Tetragonal BaScSiF from first principles

BaScSiF was modelled from BaAlSiF (P4/nmm) by replacing Al by Sc.

How was it computed?
r2SCAN: meta-GGA DFT (our DFT code), gave the structure
HSE06: hybrid DFT (our DFT code), relaxed for itself
PBEsol: plane-wave DFT (our DFT code), relaxed for itself
PET-MAD-S 1.6: machine-learned potential, relaxed for itself

Computing times, on virtual CPUs of a shared Intel Xeon server
Method | k-points | One run
r2SCAN (our DFT code) | 9×9×4 | 3.1 min on 1 CPU
PBEsol (our DFT code) | 9×9×4 | 2.2 min on 1 CPU
v2-sregTM (VASP) | 9×9×4 | not given
r2SCAN+D3(BJ)-ATM+SOC (our DFT code) | 9×9×4 | 2.6 min on 4 CPUs
HSE06 (our DFT code) | 9×9×4 | 2.8 min on 8 CPUs
MN15 (VASP) | 4×4×2 | not given
PET-MAD-S 1.6 | n/a | 1 s on 1 CPU
One run is the wall time to compute the 8-atom cell from scratch, at fixed geometry with those k-points, plus any analysis of its bands, orbitals and charges, which differs between methods. Semilocal runs correct the energies, forces and stresses of MN15 (VASP) for a coarse k-mesh, and a single run's time leaves them out.

Where are the atoms?
The crystal is tetragonal, P4/nmm (No. 129, origin choice 1), with a = 4.647 Å, c = 9.332 Å. Its sites are F 2b (0, 0, 1/2); Sc 2a (0, 0, 0); Si 2c (0, 1/2, 0.149); Ba 2c (1/2, 0, 0.356). Ba has 4 F at 2.68 Å.

What is known of its stability?
At 0 K, r2SCAN finds no imaginary vibration at the zone centre.

What does the calculation predict?
Property | Method and value
Band gap (eV) | r2SCAN gives 0.89, HSE06 gives 1.37, PBEsol gives 0.50
Formation energy (eV/atom) | r2SCAN gives −1.941, HSE06 gives −1.879, PBEsol gives −1.758, PET-MAD-S 1.6 gives −1.952
Volume per atom (Å³) | r2SCAN gives 25.19, HSE06 gives 25.21, PBEsol gives 24.25, PET-MAD-S 1.6 gives 25.49
Bulk modulus (GPa) | HSE06 gives 43, PBEsol gives 44, PET-MAD-S 1.6 gives 46
Harmonic-mean electron mass (m_e) | r2SCAN gives 2.424, PBEsol gives 2.321
Shear modulus (GPa) | HSE06 gives 24, PBEsol gives 24, PET-MAD-S 1.6 gives 25

In r2SCAN the gap is direct; the valence edge is mainly Si p; the conduction edge is mainly Sc d. MN15 typically makes a semiconductor's gap 1.1 eV too wide. The hybrid MN15 in the program VASP disagrees on the band gap, giving 2.78 eV.